Relaxed structures: RuOCl2

Biaxial strain was applied to a sheet of RuOCl2 in its plane. Positive strain is tensile. Only the atoms relaxed in the strained cells.

A sheet of RuOCl2, relaxed in PBE (VASP):
4
Lattice="3.5674 0 0 0 3.6733 0 0 0 16.2067" pbc="T T F"
Cl 1.784 0 6.489
Ru 0 0 8.103
O 0 1.837 8.103
Cl 1.784 0 9.717

A sheet of RuOCl2, -1% biaxial strain in its plane, relaxed in PBE (VASP):
4
Lattice="3.5318 0 0 0 3.6366 0 0 0 16.2067" pbc="T T F"
Cl 1.766 0 6.474
Ru 0 0 8.103
O 0 1.818 8.103
Cl 1.766 0 9.733

A sheet of RuOCl2, +1% biaxial strain in its plane, relaxed in PBE (VASP):
4
Lattice="3.6031 0 0 0 3.71 0 0 0 16.2067" pbc="T T F"
Cl 1.802 0 6.504
Ru 0 0 8.103
O 0 1.855 8.103
Cl 1.802 0 9.703

A sheet of RuOCl2, +2% biaxial strain in its plane, relaxed in PBE (VASP):
4
Lattice="3.6388 0 0 0 3.7468 0 0 0 16.2067" pbc="T T F"
Cl 1.819 0 6.518
Ru 0 0 8.103
O 0 1.873 8.103
Cl 1.819 0 9.689
